Relaxed structures: Pd2Si

In Pd2Si, one Pd atom in 16 was replaced by Cu, Ag or Au. All runs used one cell of 24 atoms, in which the atoms and the lattice relaxed.

Pd2Si (Fm-3m), relaxed in revTPSS (VASP):
{"group": "Fm-3m", "cell": {"a": 5.659}, "sites": [["Pd", "8c", 0.25, 0.25, 0.25], ["Si", "4a", 0, 0, 0]]}

Cu substituting for Pd in Pd2Si (Fm-3m), 1 in 16, relaxed in r2SCAN (VASP):
{"group": "F-43m", "cell": {"a": 11.363}, "sites": [["Cu", "4b", 0, 0, 0.5], ["Pd", "4a", 0, 0, 0], ["Pd", "4c", 0.25, 0.25, 0.25], ["Pd", "4d", 0.25, 0.25, 0.75], ["Pd", "24f", 0, 0, 0.2529], ["Pd", "24g", 0.0002, 0.25, 0.25], ["Si", "16e", 0.1244, 0.1244, 0.1244], ["Si", "16e", 0.1248, 0.1248, 0.6248]]}

Cu substituting for Pd in Pd2Si (Fm-3m), 1 in 16, relaxed in PBEsol (VASP):
{"group": "F-43m", "cell": {"a": 11.298}, "sites": [["Cu", "4a", 0, 0, 0], ["Pd", "4b", 0, 0, 0.5], ["Pd", "4c", 0.25, 0.25, 0.25], ["Pd", "4d", 0.25, 0.25, 0.75], ["Pd", "24f", 0, 0, 0.2473], ["Pd", "24g", 0.0002, 0.25, 0.25], ["Si", "16e", 0.1244, 0.1244, 0.3756], ["Si", "16e", 0.1247, 0.1247, 0.8753]]}

Ag substituting for Pd in Pd2Si (Fm-3m), 1 in 16, relaxed in r2SCAN (VASP):
{"group": "F-43m", "cell": {"a": 11.421}, "sites": [["Ag", "4a", 0, 0, 0], ["Pd", "4b", 0, 0, 0.5], ["Pd", "4c", 0.25, 0.25, 0.25], ["Pd", "4d", 0.25, 0.25, 0.75], ["Pd", "24f", 0, 0, 0.2494], ["Pd", "24g", 0.0009, 0.25, 0.25], ["Si", "16e", 0.1245, 0.1245, 0.3755], ["Si", "16e", 0.1283, 0.1283, 0.8717]]}

Ag substituting for Pd in Pd2Si (Fm-3m), 1 in 16, relaxed in PBEsol (VASP):
{"group": "F-43m", "cell": {"a": 11.351}, "sites": [["Ag", "4a", 0, 0, 0], ["Pd", "4b", 0, 0, 0.5], ["Pd", "4c", 0.25, 0.25, 0.25], ["Pd", "4d", 0.25, 0.25, 0.75], ["Pd", "24f", 0, 0, 0.2494], ["Pd", "24g", 0.0009, 0.25, 0.25], ["Si", "16e", 0.1245, 0.1245, 0.3755], ["Si", "16e", 0.1281, 0.1281, 0.8719]]}

Au substituting for Pd in Pd2Si (Fm-3m), 1 in 16, relaxed in r2SCAN (VASP):
{"group": "F-43m", "cell": {"a": 11.419}, "sites": [["Au", "4a", 0, 0, 0], ["Pd", "4b", 0, 0, 0.5], ["Pd", "4c", 0.25, 0.25, 0.25], ["Pd", "4d", 0.25, 0.25, 0.75], ["Pd", "24f", 0, 0, 0.2502], ["Pd", "24g", 0.0004, 0.25, 0.25], ["Si", "16e", 0.1248, 0.1248, 0.3752], ["Si", "16e", 0.1273, 0.1273, 0.8727]]}

Au substituting for Pd in Pd2Si (Fm-3m), 1 in 16, relaxed in PBEsol (VASP):
{"group": "F-43m", "cell": {"a": 11.352}, "sites": [["Au", "4b", 0, 0, 0.5], ["Pd", "4a", 0, 0, 0], ["Pd", "4c", 0.25, 0.25, 0.25], ["Pd", "4d", 0.25, 0.25, 0.75], ["Pd", "24f", 0, 0, 0.25], ["Pd", "24g", 0.0005, 0.25, 0.25], ["Si", "16e", 0.1248, 0.1248, 0.1248], ["Si", "16e", 0.1273, 0.1273, 0.6273]]}

Au substituting for Pd in Pd2Si (Fm-3m), 1 in 16, relaxed in revTPSS (VASP):
{"group": "F-43m", "cell": {"a": 11.356}, "sites": [["Au", "4b", 0, 0, 0.5], ["Pd", "4a", 0, 0, 0], ["Pd", "4c", 0.25, 0.25, 0.25], ["Pd", "4d", 0.25, 0.25, 0.75], ["Pd", "24f", 0, 0, 0.25], ["Pd", "24g", 0.0005, 0.25, 0.25], ["Si", "16e", 0.1248, 0.1248, 0.1248], ["Si", "16e", 0.1273, 0.1273, 0.6273]]}
